Relaxed structures: Ge3Si5

In Ge3Si5, one Si atom in 20 (site 3 of 5) was replaced by P or As. All runs used one cell of 32 atoms, in which the atoms and the lattice relaxed.

Ge3Si5 (R3m), relaxed in PBEsol (GPAW):
{"group": "R3m", "cell": {"a": 3.911, "c": 38.249}, "sites": [["Ge", "3a", 0, 0, 0.0636], ["Ge", "3a", 0, 0, 0.3742], ["Ge", "3a", 0, 0, 0.5621], ["Si", "3a", 0, 0, 0.1265], ["Si", "3a", 0, 0, 0.3114], ["Si", "3a", 0, 0, 0.6252], ["Si", "3a", 0, 0, 0.8128], ["Si", "3a", 0, 0, 0.8743]]}

P substituting for Si (site 3 of 5) in Ge3Si5 (R3m), 1 in 20, relaxed in PBEsol (GPAW):
{"group": "R3m", "cell": {"a": 7.819, "c": 38.071}, "sites": [["Ge", "3a", 0, 0, 0.4377], ["Ge", "3a", 0, 0, 0.6255], ["Ge", "3a", 0, 0, 0.9365], ["Ge", "9b", 0.0002, 0.5001, 0.6258], ["Ge", "9b", 0.0017, 0.5008, 0.9362], ["Ge", "9b", 0.0049, 0.5025, 0.438], ["P", "3a", 0, 0, 0.1253], ["Si", "3a", 0, 0, 0.1862], ["Si", "3a", 0, 0, 0.3746], ["Si", "3a", 0, 0, 0.6893], ["Si", "3a", 0, 0, 0.8736], ["Si", "9b", 0.0006, 0.5003, 0.873], ["Si", "9b", 0.0035, 0.5018, 0.1264], ["Si", "9b", 0.1668, 0.3335, 0.521], ["Si", "9b", 0.1669, 0.3338, 0.022], ["Si", "9b", 0.1675, 0.335, 0.708]]}

As substituting for Si (site 3 of 5) in Ge3Si5 (R3m), 1 in 20, relaxed in PBEsol (GPAW):
{"group": "R3m", "cell": {"a": 7.833, "c": 38.232}, "sites": [["As", "3a", 0, 0, 0.8748], ["Ge", "3a", 0, 0, 0.0634], ["Ge", "3a", 0, 0, 0.3746], ["Ge", "3a", 0, 0, 0.5624], ["Ge", "9b", 0.1667, 0.3334, 0.7075], ["Ge", "9b", 0.1672, 0.3343, 0.3969], ["Ge", "9b", 0.1737, 0.3474, 0.8962], ["Si", "3a", 0, 0, 0.1263], ["Si", "3a", 0, 0, 0.3115], ["Si", "3a", 0, 0, 0.6254], ["Si", "3a", 0, 0, 0.8116], ["Si", "9b", 0.0002, 0.5001, 0.6258], ["Si", "9b", 0.0004, 0.5002, 0.8123], ["Si", "9b", 0.0004, 0.5002, 0.3114], ["Si", "9b", 0.0008, 0.5004, 0.1265], ["Si", "9b", 0.1684, 0.3369, 0.2068]]}
